Relaxed structures: Ni2Ge

In Ni2Ge, one Ge atom in 12 was replaced by Zn, Sn or Bi. All runs used one cell of 36 atoms, in which the atoms and the lattice relaxed.

Ni2Ge (P63/mmc), relaxed in r2SCAN+SOC:
{"group": "P6_3/mmc", "cell": {"a": 3.979, "c": 5.035}, "sites": [["Ge", "2c", "1/3", "2/3", 0.25], ["Ni", "2a", 0, 0, 0], ["Ni", "2d", "1/3", "2/3", 0.75]]}

Ni2Ge (P63/mmc), relaxed in HSEsol:
{"group": "P6_3/mmc", "cell": {"a": 3.929, "c": 4.99}, "sites": [["Ge", "2c", "1/3", "2/3", 0.25], ["Ni", "2a", 0, 0, 0], ["Ni", "2d", "1/3", "2/3", 0.75]]}

Zn substituting for Ge in Ni2Ge (P63/mmc), 1 in 12, relaxed in r2SCAN:
{"group": "P-62m", "cell": {"a": 6.897, "c": 10.036}, "sites": [["Ge", "1b", 0, 0, 0.5], ["Ge", "2c", "1/3", "2/3", 0], ["Ge", "2d", "1/3", "2/3", 0.5], ["Ge", "6i", 0, 0.6685, 0.2459], ["Ni", "2e", 0, 0, 0.2565], ["Ni", "3f", 0, 0.661, 0], ["Ni", "3g", 0, 0.6671, 0.5], ["Ni", "4h", "1/3", "2/3", 0.2515], ["Ni", "6i", 0, 0.3326, 0.1256], ["Ni", "6i", 0, 0.3351, 0.3752], ["Zn", "1a", 0, 0, 0]]}

Zn substituting for Ge in Ni2Ge (P63/mmc), 1 in 12, relaxed in PBEsol:
{"group": "P-62m", "cell": {"a": 6.885, "c": 9.997}, "sites": [["Ge", "1b", 0, 0, 0.5], ["Ge", "2c", "1/3", "2/3", 0], ["Ge", "2d", "1/3", "2/3", 0.5], ["Ge", "6i", 0, 0.6683, 0.2462], ["Ni", "2e", 0, 0, 0.2552], ["Ni", "3f", 0, 0.6615, 0], ["Ni", "3g", 0, 0.667, 0.5], ["Ni", "4h", "1/3", "2/3", 0.2516], ["Ni", "6i", 0, 0.333, 0.1256], ["Ni", "6i", 0, 0.3347, 0.3752], ["Zn", "1a", 0, 0, 0]]}

Zn substituting for Ge in Ni2Ge (P63/mmc), 1 in 12, relaxed in r2SCAN+SOC:
{"group": "P-62m", "cell": {"a": 6.898, "c": 10.037}, "sites": [["Ge", "1a", 0, 0, 0], ["Ge", "2c", "1/3", "2/3", 0], ["Ge", "2d", "1/3", "2/3", 0.5], ["Ge", "6i", 0, 0.3315, 0.2541], ["Ni", "2e", 0, 0, 0.2435], ["Ni", "3f", 0, 0.3329, 0], ["Ni", "3g", 0, 0.339, 0.5], ["Ni", "4h", "1/3", "2/3", 0.2485], ["Ni", "6i", 0, 0.6649, 0.1248], ["Ni", "6i", 0, 0.6674, 0.3744], ["Zn", "1b", 0, 0, 0.5]]}

Zn substituting for Ge in Ni2Ge (P63/mmc), 1 in 12, relaxed in HSE06:
{"group": "P-62m", "cell": {"a": 6.879, "c": 10.064}, "sites": [["Ge", "1a", 0, 0, 0], ["Ge", "2c", "1/3", "2/3", 0], ["Ge", "2d", "1/3", "2/3", 0.5], ["Ge", "6i", 0, 0.3311, 0.2542], ["Ni", "2e", 0, 0, 0.241], ["Ni", "3f", 0, 0.333, 0], ["Ni", "3g", 0, 0.3406, 0.5], ["Ni", "4h", "1/3", "2/3", 0.2485], ["Ni", "6i", 0, 0.6644, 0.1247], ["Ni", "6i", 0, 0.6671, 0.3738], ["Zn", "1b", 0, 0, 0.5]]}

Zn substituting for Ge in Ni2Ge (P63/mmc), 1 in 12, relaxed in HSEsol:
{"group": "P-62m", "cell": {"a": 6.815, "c": 9.946}, "sites": [["Ge", "1a", 0, 0, 0], ["Ge", "2c", "1/3", "2/3", 0], ["Ge", "2d", "1/3", "2/3", 0.5], ["Ge", "6i", 0, 0.3312, 0.254], ["Ni", "2e", 0, 0, 0.2422], ["Ni", "3f", 0, 0.3331, 0], ["Ni", "3g", 0, 0.3399, 0.5], ["Ni", "4h", "1/3", "2/3", 0.2486], ["Ni", "6i", 0, 0.6648, 0.1248], ["Ni", "6i", 0, 0.6668, 0.374], ["Zn", "1b", 0, 0, 0.5]]}

Sn substituting for Ge in Ni2Ge (P63/mmc), 1 in 12, relaxed in r2SCAN:
{"group": "P-62m", "cell": {"a": 6.935, "c": 10.1}, "sites": [["Ge", "1b", 0, 0, 0.5], ["Ge", "2c", "1/3", "2/3", 0], ["Ge", "2d", "1/3", "2/3", 0.5], ["Ge", "6i", 0, 0.6674, 0.2494], ["Ni", "2e", 0, 0, 0.2635], ["Ni", "3f", 0, 0.6502, 0], ["Ni", "3g", 0, 0.6677, 0.5], ["Ni", "4h", "1/3", "2/3", 0.2498], ["Ni", "6i", 0, 0.3329, 0.1277], ["Ni", "6i", 0, 0.3379, 0.3761], ["Sn", "1a", 0, 0, 0]]}

Sn substituting for Ge in Ni2Ge (P63/mmc), 1 in 12, relaxed in PBEsol:
{"group": "P-62m", "cell": {"a": 6.923, "c": 10.058}, "sites": [["Ge", "1a", 0, 0, 0], ["Ge", "2c", "1/3", "2/3", 0], ["Ge", "2d", "1/3", "2/3", 0.5], ["Ge", "6i", 0, 0.3327, 0.2505], ["Ni", "2e", 0, 0, 0.2374], ["Ni", "3f", 0, 0.3324, 0], ["Ni", "3g", 0, 0.3494, 0.5], ["Ni", "4h", "1/3", "2/3", 0.25], ["Ni", "6i", 0, 0.6626, 0.1239], ["Ni", "6i", 0, 0.6667, 0.3723], ["Sn", "1b", 0, 0, 0.5]]}

Sn substituting for Ge in Ni2Ge (P63/mmc), 1 in 12, relaxed in r2SCAN+SOC:
{"group": "P-62m", "cell": {"a": 6.936, "c": 10.101}, "sites": [["Ge", "1a", 0, 0, 0], ["Ge", "2c", "1/3", "2/3", 0], ["Ge", "2d", "1/3", "2/3", 0.5], ["Ge", "6i", 0, 0.3326, 0.2506], ["Ni", "2e", 0, 0, 0.2365], ["Ni", "3f", 0, 0.3323, 0], ["Ni", "3g", 0, 0.3498, 0.5], ["Ni", "4h", "1/3", "2/3", 0.2502], ["Ni", "6i", 0, 0.6621, 0.1239], ["Ni", "6i", 0, 0.6671, 0.3723], ["Sn", "1b", 0, 0, 0.5]]}

Sn substituting for Ge in Ni2Ge (P63/mmc), 1 in 12, relaxed in HSE06:
{"group": "P-62m", "cell": {"a": 6.911, "c": 10.126}, "sites": [["Ge", "1b", 0, 0, 0.5], ["Ge", "2c", "1/3", "2/3", 0], ["Ge", "2d", "1/3", "2/3", 0.5], ["Ge", "6i", 0, 0.6673, 0.2497], ["Ni", "2e", 0, 0, 0.2641], ["Ni", "3f", 0, 0.6505, 0], ["Ni", "3g", 0, 0.668, 0.5], ["Ni", "4h", "1/3", "2/3", 0.2493], ["Ni", "6i", 0, 0.332, 0.1277], ["Ni", "6i", 0, 0.3383, 0.376], ["Sn", "1a", 0, 0, 0]]}

Sn substituting for Ge in Ni2Ge (P63/mmc), 1 in 12, relaxed in HSEsol:
{"group": "P-62m", "cell": {"a": 6.848, "c": 10.009}, "sites": [["Ge", "1a", 0, 0, 0], ["Ge", "2c", "1/3", "2/3", 0], ["Ge", "2d", "1/3", "2/3", 0.5], ["Ge", "6i", 0, 0.3327, 0.2503], ["Ni", "2e", 0, 0, 0.2363], ["Ni", "3f", 0, 0.332, 0], ["Ni", "3g", 0, 0.3494, 0.5], ["Ni", "4h", "1/3", "2/3", 0.2507], ["Ni", "6i", 0, 0.662, 0.124], ["Ni", "6i", 0, 0.6677, 0.3724], ["Sn", "1b", 0, 0, 0.5]]}

Bi substituting for Ge in Ni2Ge (P63/mmc), 1 in 12, relaxed in r2SCAN:
{"group": "P-62m", "cell": {"a": 6.956, "c": 10.147}, "sites": [["Bi", "1a", 0, 0, 0], ["Ge", "1b", 0, 0, 0.5], ["Ge", "2c", "1/3", "2/3", 0], ["Ge", "2d", "1/3", "2/3", 0.5], ["Ge", "6i", 0, 0.6666, 0.2517], ["Ni", "2e", 0, 0, 0.2662], ["Ni", "3f", 0, 0.6476, 0], ["Ni", "3g", 0, 0.6672, 0.5], ["Ni", "4h", "1/3", "2/3", 0.2509], ["Ni", "6i", 0, 0.3373, 0.3766], ["Ni", "6i", 0, 0.3385, 0.1295]]}

Bi substituting for Ge in Ni2Ge (P63/mmc), 1 in 12, relaxed in PBEsol:
{"group": "P-62m", "cell": {"a": 6.944, "c": 10.096}, "sites": [["Bi", "1b", 0, 0, 0.5], ["Ge", "1a", 0, 0, 0], ["Ge", "2c", "1/3", "2/3", 0], ["Ge", "2d", "1/3", "2/3", 0.5], ["Ge", "6i", 0, 0.3333, 0.2485], ["Ni", "2e", 0, 0, 0.2346], ["Ni", "3f", 0, 0.3329, 0], ["Ni", "3g", 0, 0.3522, 0.5], ["Ni", "4h", "1/3", "2/3", 0.2491], ["Ni", "6i", 0, 0.6616, 0.3707], ["Ni", "6i", 0, 0.663, 0.1235]]}

Bi substituting for Ge in Ni2Ge (P63/mmc), 1 in 12, relaxed in r2SCAN+SOC:
{"group": "P-62m", "cell": {"a": 6.955, "c": 10.15}, "sites": [["Bi", "1a", 0, 0, 0], ["Ge", "1b", 0, 0, 0.5], ["Ge", "2c", "1/3", "2/3", 0], ["Ge", "2d", "1/3", "2/3", 0.5], ["Ge", "6i", 0, 0.6666, 0.2518], ["Ni", "2e", 0, 0, 0.2661], ["Ni", "3f", 0, 0.648, 0], ["Ni", "3g", 0, 0.6671, 0.5], ["Ni", "4h", "1/3", "2/3", 0.2509], ["Ni", "6i", 0, 0.3371, 0.3766], ["Ni", "6i", 0, 0.3389, 0.1295]]}

Bi substituting for Ge in Ni2Ge (P63/mmc), 1 in 12, relaxed in HSE06:
{"group": "P-62m", "cell": {"a": 6.926, "c": 10.18}, "sites": [["Bi", "1a", 0, 0, 0], ["Ge", "1b", 0, 0, 0.5], ["Ge", "2c", "1/3", "2/3", 0], ["Ge", "2d", "1/3", "2/3", 0.5], ["Ge", "6i", 0, 0.6662, 0.2525], ["Ni", "2e", 0, 0, 0.2663], ["Ni", "3f", 0, 0.6484, 0], ["Ni", "3g", 0, 0.6675, 0.5], ["Ni", "4h", "1/3", "2/3", 0.2497], ["Ni", "6i", 0, 0.3365, 0.1289], ["Ni", "6i", 0, 0.3376, 0.3763]]}

Bi substituting for Ge in Ni2Ge (P63/mmc), 1 in 12, relaxed in HSEsol:
{"group": "P-62m", "cell": {"a": 6.862, "c": 10.061}, "sites": [["Bi", "1a", 0, 0, 0], ["Ge", "1b", 0, 0, 0.5], ["Ge", "2c", "1/3", "2/3", 0], ["Ge", "2d", "1/3", "2/3", 0.5], ["Ge", "6i", 0, 0.6662, 0.2525], ["Ni", "2e", 0, 0, 0.2658], ["Ni", "3f", 0, 0.6485, 0], ["Ni", "3g", 0, 0.6675, 0.5], ["Ni", "4h", "1/3", "2/3", 0.2497], ["Ni", "6i", 0, 0.3365, 0.1288], ["Ni", "6i", 0, 0.3375, 0.3763]]}
